Relaxed structures: HfTiC

In HfTiC, every Hf atom was replaced by Si or W. Each began in the structure of HfTiC, and the atoms and the lattice relaxed within its symmetry.

HfTiC (Cmmm), relaxed in PBEsol:
{"group": "Cmmm", "cell": {"a": 7.003, "b": 7.639, "c": 3.228}, "sites": [["C", "2a", 0, 0, 0], ["C", "2c", 0, 0.5, 0.5], ["Hf", "4j", 0, 0.205, 0.5], ["Ti", "4g", 0.1986, 0.5, 0]]}

WTiC (Cmmm), held on the lattice of HfTiC, relaxed in PBEsol:
{"group": "Cmmm", "cell": {"a": 7.003, "b": 7.639, "c": 3.228}, "sites": [["C", "2a", 0, 0, 0], ["C", "2c", 0, 0.5, 0.5], ["Ti", "4g", 0.2003, 0.5, 0], ["W", "4j", 0, 0.2084, 0.5]]}
